Relaxed structures: BaCaZr2O6

In BaCaZr2O6, every Zr atom was replaced by Ti, Sn or Hf. Each began in the structure of BaCaZr2O6, and the atoms and the lattice relaxed within its symmetry.

BaCaSn2O6 (P4/mmm), unstable to distortion according to a learned potential, relaxed in PBE (Quantum ESPRESSO):
{"group": "P4/mmm", "cell": {"a": 4.127, "c": 8.246}, "sites": [["Ba", "1c", 0.5, 0.5, 0], ["Ca", "1d", 0.5, 0.5, 0.5], ["O", "1a", 0, 0, 0], ["O", "1b", 0, 0, 0.5], ["O", "4i", 0, 0.5, 0.2617], ["Sn", "2g", 0, 0, 0.2549]]}

BaCaHf2O6 (P4/mmm), unstable to distortion according to a learned potential, relaxed in PBE (Quantum ESPRESSO):
{"group": "P4/mmm", "cell": {"a": 4.15, "c": 8.297}, "sites": [["Ba", "1c", 0.5, 0.5, 0], ["Ca", "1d", 0.5, 0.5, 0.5], ["Hf", "2g", 0, 0, 0.2557], ["O", "1a", 0, 0, 0], ["O", "1b", 0, 0, 0.5], ["O", "4i", 0, 0.5, 0.2605]]}

BaCaTi2O6 (P4/mmm), held on the lattice of BaCaZr2O6, relaxed in PBE (Quantum ESPRESSO):
{"group": "P4/mmm", "cell": {"a": 4.18, "c": 8.356}, "sites": [["Ba", "1c", 0.5, 0.5, 0], ["Ca", "1d", 0.5, 0.5, 0.5], ["O", "1a", 0, 0, 0], ["O", "1b", 0, 0, 0.5], ["O", "4i", 0, 0.5, 0.2667], ["Ti", "2g", 0, 0, 0.2635]]}
